Hf3Zr2S10 (P-3m1)

The starting structure is that of HfS2 (P-3m1), with 2/5 of the Hf replaced by Zr in one ordered arrangement.

Method
We optimised the atoms and lattice with plane-wave PBE+D3(BJ) in GPAW, keeping the symmetry. We then ran the hybrid HSE06@PBE (GPAW) on the result. For comparison we relaxed it with the machine-learned potential MACE-MPA-0+D3(BJ).

Computing times, on virtual CPUs of a shared server
Method | k-points | One run
PBE+D3(BJ) (GPAW) | 9×9×1 | 5 min on 2 CPUs
HSE06@PBE (GPAW) | 5×5×1 | 4 min on 4 CPUs
MACE-MPA-0+D3(BJ) | n/a | under 1 s on 1 CPU
One run is the wall time to compute the 15-atom cell from scratch, at fixed geometry with those k-points, plus any analysis of its bands, orbitals and charges, which differs between methods.

The HSE06@PBE k-mesh misses a band edge, which was reached by a step of 0.08 eV along the PBE+D3(BJ) bands. The formation energy's elemental references include the S8 molecule.

Structure
The crystal is trigonal (P-3m1). Its primitive cell in extended XYZ format, in Å:
15
Lattice="3.1315 1.808 0 -3.1315 1.808 0 0 0 28.6875" pbc="T T T"
S 1.044 1.808 21.483
S -1.044 1.808 18.669
S 1.044 1.808 27.234
S -1.044 1.808 24.39
S 1.044 1.808 4.298
S -1.044 1.808 1.454
S 1.044 1.808 10.019
S -1.044 1.808 7.205
S 1.044 1.808 15.736
S -1.044 1.808 12.951
Zr 0 0 17.203
Zr 0 0 11.485
Hf 0 0 22.936
Hf 0 0 0
Hf 0 0 5.751

Properties
Property | PBE+D3(BJ) | HSE06@PBE | MACE-MPA-0+D3(BJ)
Band gap (eV) | 0.71 | 1.67 | n/a
Formation energy (eV/atom) | −1.698 | n/a | −1.675
Volume per atom (Å³) | 21.66 | n/a | 21.79
Bulk modulus (GPa) | n/a | n/a | 46

In PBE+D3(BJ) the gap is indirect; the valence edge is mainly S p; the conduction edge is mainly Zr d.

Stability
At 0 K, PBE+D3(BJ) finds no imaginary vibration at the zone centre.